Relaxed structures: TaW3B4

In TaW3B4, every Ta atom was replaced by Ti, Zr or Hf. Each began in the structure of TaW3B4, and the atoms and the lattice relaxed within its symmetry.

TaW3B4 (Pmm2), relaxed in r2SCAN (our DFT code):
{"group": "Pmm2", "cell": {"a": 3.098, "b": 3.194, "c": 8.529}, "sites": [["B", "1a", 0, 0, 0.7047], ["B", "1b", 0, 0.5, 0.2073], ["B", "1c", 0.5, 0, 0.5823], ["B", "1d", 0.5, 0.5, 0.0892], ["Ta", "1a", 0, 0, 0.9998], ["W", "1b", 0, 0.5, 0.5001], ["W", "1c", 0.5, 0, 0.2928], ["W", "1d", 0.5, 0.5, 0.7861]]}

TaW3B4 (Pmm2), relaxed in PBEsol (our DFT code):
{"group": "Pmm2", "cell": {"a": 3.089, "b": 3.184, "c": 8.505}, "sites": [["B", "1a", 0, 0, 0.7049], ["B", "1b", 0, 0.5, 0.2074], ["B", "1c", 0.5, 0, 0.5822], ["B", "1d", 0.5, 0.5, 0.0888], ["Ta", "1a", 0, 0, 0.9997], ["W", "1b", 0, 0.5, 0.5001], ["W", "1c", 0.5, 0, 0.2929], ["W", "1d", 0.5, 0.5, 0.7864]]}

TaW3B4 (Pmm2), relaxed in GAM (VASP):
{"group": "Pmm2", "cell": {"a": 3.091, "b": 3.158, "c": 8.445}, "sites": [["B", "1a", 0, 0, 0.7059], ["B", "1b", 0, 0.5, 0.2094], ["B", "1c", 0.5, 0, 0.5812], ["B", "1d", 0.5, 0.5, 0.0862], ["Ta", "1a", 0, 0, 0.0007], ["W", "1b", 0, 0.5, 0.5008], ["W", "1c", 0.5, 0, 0.2916], ["W", "1d", 0.5, 0.5, 0.7865]]}

TiW3B4 (Pmm2), relaxed in PBEsol (our DFT code):
{"group": "Pmm2", "cell": {"a": 3.071, "b": 3.165, "c": 8.378}, "sites": [["B", "1a", 0, 0, 0.7099], ["B", "1b", 0, 0.5, 0.2032], ["B", "1c", 0.5, 0, 0.5848], ["B", "1d", 0.5, 0.5, 0.0824], ["Ti", "1a", 0, 0, 0.0012], ["W", "1b", 0, 0.5, 0.4987], ["W", "1c", 0.5, 0, 0.2901], ["W", "1d", 0.5, 0.5, 0.792]]}

TiW3B4 (Pmm2), relaxed in GAM (VASP):
{"group": "Pmm2", "cell": {"a": 3.066, "b": 3.133, "c": 8.333}, "sites": [["B", "1a", 0, 0, 0.7101], ["B", "1b", 0, 0.5, 0.2049], ["B", "1c", 0.5, 0, 0.5838], ["B", "1d", 0.5, 0.5, 0.0805], ["Ti", "1a", 0, 0, 0.002], ["W", "1b", 0, 0.5, 0.4999], ["W", "1c", 0.5, 0, 0.289], ["W", "1d", 0.5, 0.5, 0.7921]]}

ZrW3B4 (Pmm2), relaxed in PBEsol (our DFT code):
{"group": "Pmm2", "cell": {"a": 3.111, "b": 3.215, "c": 8.699}, "sites": [["B", "1a", 0, 0, 0.6985], ["B", "1b", 0, 0.5, 0.213], ["B", "1c", 0.5, 0, 0.5785], ["B", "1d", 0.5, 0.5, 0.1067], ["W", "1b", 0, 0.5, 0.4965], ["W", "1c", 0.5, 0, 0.2975], ["W", "1d", 0.5, 0.5, 0.7737], ["Zr", "1a", 0, 0, 0.9978]]}

ZrW3B4 (Pmm2), relaxed in GAM (VASP):
{"group": "Pmm2", "cell": {"a": 3.116, "b": 3.193, "c": 8.58}, "sites": [["B", "1a", 0, 0, 0.7004], ["B", "1b", 0, 0.5, 0.2146], ["B", "1c", 0.5, 0, 0.5784], ["B", "1d", 0.5, 0.5, 0.0983], ["W", "1b", 0, 0.5, 0.4981], ["W", "1c", 0.5, 0, 0.2952], ["W", "1d", 0.5, 0.5, 0.7778], ["Zr", "1a", 0, 0, 0.9996]]}

HfW3B4 (Pmm2), relaxed in PBEsol (our DFT code):
{"group": "Pmm2", "cell": {"a": 3.109, "b": 3.213, "c": 8.596}, "sites": [["B", "1a", 0, 0, 0.7012], ["B", "1b", 0, 0.5, 0.2112], ["B", "1c", 0.5, 0, 0.5798], ["B", "1d", 0.5, 0.5, 0.0992], ["Hf", "1a", 0, 0, 0.9982], ["W", "1b", 0, 0.5, 0.4974], ["W", "1c", 0.5, 0, 0.2961], ["W", "1d", 0.5, 0.5, 0.7791]]}

HfW3B4 (Pmm2), relaxed in GAM (VASP):
{"group": "Pmm2", "cell": {"a": 3.11, "b": 3.188, "c": 8.514}, "sites": [["B", "1a", 0, 0, 0.7026], ["B", "1b", 0, 0.5, 0.2129], ["B", "1c", 0.5, 0, 0.5794], ["B", "1d", 0.5, 0.5, 0.0935], ["Hf", "1a", 0, 0, 0.9999], ["W", "1b", 0, 0.5, 0.4987], ["W", "1c", 0.5, 0, 0.2939], ["W", "1d", 0.5, 0.5, 0.7814]]}
